Relaxed structures: LaPdNi3B

One point defect at a time was put into LaPdNi3B: La vacancy (6-fold site); La vacancy (18-fold site); Pd-on-La antisite (18-fold site). The perfect cell has 36 atoms. Its lattice was held, and the atoms relaxed.

LaPdNi3B (P6/mmm), relaxed in r2SCAN:
{"group": "P6/mmm", "cell": {"a": 5.165, "c": 7.153}, "sites": [["B", "2d", "1/3", "2/3", 0.5], ["La", "1a", 0, 0, 0], ["La", "1b", 0, 0, 0.5], ["Ni", "6i", 0, 0.5, 0.3077], ["Pd", "2c", "1/3", "2/3", 0]]}

LaPdNi3B (P6/mmm), relaxed in PBEsol:
{"group": "P6/mmm", "cell": {"a": 5.121, "c": 7.113}, "sites": [["B", "2d", "1/3", "2/3", 0.5], ["La", "1a", 0, 0, 0], ["La", "1b", 0, 0, 0.5], ["Ni", "6i", 0, 0.5, 0.306], ["Pd", "2c", "1/3", "2/3", 0]]}

A neutral La vacancy (6-fold site) in LaPdNi3B (P6/mmm), 36-atom cell, relaxed in r2SCAN:
{"group": "R-3m", "cell": {"a": 8.947, "c": 21.46}, "sites": [["B", "18g", 0, 0.3329, 0.5], ["La", "3b", 0, 0, 0.5], ["La", "6c", 0, 0, 0.1008], ["La", "6c", 0, 0, 0.3239], ["Ni", "18h", 0.0059, 0.5029, 0.8954], ["Ni", "18h", 0.0154, 0.5077, 0.231], ["Ni", "18h", 0.0211, 0.5105, 0.4395], ["Pd", "18f", 0, 0.3246, 0]]}

A neutral La vacancy (6-fold site) in LaPdNi3B (P6/mmm), 36-atom cell, relaxed in PBEsol:
{"group": "R-3m", "cell": {"a": 8.87, "c": 21.34}, "sites": [["B", "18g", 0, 0.3328, 0.5], ["La", "3b", 0, 0, 0.5], ["La", "6c", 0, 0, 0.1127], ["La", "6c", 0, 0, 0.3252], ["Ni", "18h", 0.0057, 0.5029, 0.8963], ["Ni", "18h", 0.0164, 0.5082, 0.2319], ["Ni", "18h", 0.022, 0.511, 0.4384], ["Pd", "18f", 0, 0.3255, 0]]}

A neutral La vacancy (18-fold site) in LaPdNi3B (P6/mmm), 36-atom cell, relaxed in r2SCAN:
{"group": "R-3m", "cell": {"a": 8.947, "c": 21.46}, "sites": [["B", "18f", 0, 0.3324, 0], ["La", "3b", 0, 0, 0.5], ["La", "6c", 0, 0, 0.1476], ["La", "6c", 0, 0, 0.326], ["Ni", "18h", 0.0009, 0.5005, 0.7281], ["Ni", "18h", 0.0049, 0.5024, 0.0643], ["Ni", "18h", 0.0056, 0.5028, 0.6044], ["Pd", "18g", 0, 0.3346, 0.5]]}

A neutral La vacancy (18-fold site) in LaPdNi3B (P6/mmm), 36-atom cell, relaxed in PBEsol:
{"group": "R-3m", "cell": {"a": 8.87, "c": 21.34}, "sites": [["B", "18f", 0, 0.3325, 0], ["La", "3b", 0, 0, 0.5], ["La", "6c", 0, 0, 0.1506], ["La", "6c", 0, 0, 0.3277], ["Ni", "18h", 0.0014, 0.5007, 0.7289], ["Ni", "18h", 0.0035, 0.5017, 0.0649], ["Ni", "18h", 0.0045, 0.5022, 0.6037], ["Pd", "18g", 0, 0.3344, 0.5]]}

A neutral Pd-on-La antisite (18-fold site) in LaPdNi3B (P6/mmm), 36-atom cell, relaxed in r2SCAN:
{"group": "R-3m", "cell": {"a": 8.947, "c": 21.46}, "sites": [["B", "18f", 0, 0.3329, 0], ["La", "3b", 0, 0, 0.5], ["La", "6c", 0, 0, 0.1509], ["La", "6c", 0, 0, 0.3275], ["Ni", "18h", 0.0039, 0.502, 0.0644], ["Ni", "18h", 0.0042, 0.5021, 0.728], ["Ni", "18h", 0.0078, 0.5039, 0.6044], ["Pd", "3a", 0, 0, 0], ["Pd", "18g", 0, 0.3341, 0.5]]}

A neutral Pd-on-La antisite (18-fold site) in LaPdNi3B (P6/mmm), 36-atom cell, relaxed in PBEsol:
{"group": "R-3m", "cell": {"a": 8.87, "c": 21.34}, "sites": [["B", "18f", 0, 0.3328, 0], ["La", "3b", 0, 0, 0.5], ["La", "6c", 0, 0, 0.1523], ["La", "6c", 0, 0, 0.3285], ["Ni", "18h", 0.003, 0.5015, 0.0649], ["Ni", "18h", 0.0047, 0.5024, 0.7288], ["Ni", "18h", 0.0075, 0.5038, 0.6037], ["Pd", "3a", 0, 0, 0], ["Pd", "18g", 0, 0.334, 0.5]]}
